Crystal record: Sn2OClF (C2)

This crystal was derived from Sn2OF2 (C2/m) by replacing 50% of the F by Cl in an ordered pattern.

Structure relaxed by rev-vdW-DF2 in the program VASP. Also run on that structure: the hybrid HSE06@PBE (GPAW) and LAK (VASP).

Computing times, on virtual CPUs of a shared server
Method | k-points | One run
rev-vdW-DF2 (VASP) | 5×5×5 | not given
LAK (VASP) | 5×5×5 | not given
HSE06@PBE (GPAW) | 3×3×3 | 4.3 min on 6 CPUs
One run is the wall time to compute the 10-atom cell from scratch, at fixed geometry with those k-points, plus any analysis of its bands, orbitals and charges, which differs between methods.

The cell's proportions changed by 35% as it relaxed. The HSE06@PBE k-mesh misses a band edge, which was reached by a step of 0.12 eV along the rev-vdW-DF2 bands.

data_Sn2OClF
_symmetry_space_group_name_H-M 'C2'
_symmetry_Int_Tables_number 5
_cell_length_a 9.889
_cell_length_b 10.11
_cell_length_c 5.301
_cell_angle_alpha 90
_cell_angle_beta 106.86
_cell_angle_gamma 90
loop_
_atom_site_label
_atom_site_fract_x
_atom_site_fract_y
_atom_site_fract_z
O1 0.1182 0.4879 0.7022
F1 0.1511 0.3585 0.2182
Cl1 0.1876 0.7002 0.1749
Sn1 0 0.6524 0.5
Sn2 0 0.3213 0.5
Sn3 0.2833 0.4665 0.0472

Band gap (eV): rev-vdW-DF2 gives 2.64, HSE06@PBE gives 3.55, LAK gives 2.92
Formation energy (eV/atom): rev-vdW-DF2 gives −1.605
Volume per atom (Å³): rev-vdW-DF2 gives 25.36
Harmonic-mean electron mass (m_e): rev-vdW-DF2 gives 0.672
Harmonic-mean hole mass (m_e): rev-vdW-DF2 gives 2.18

In rev-vdW-DF2 the gap is indirect.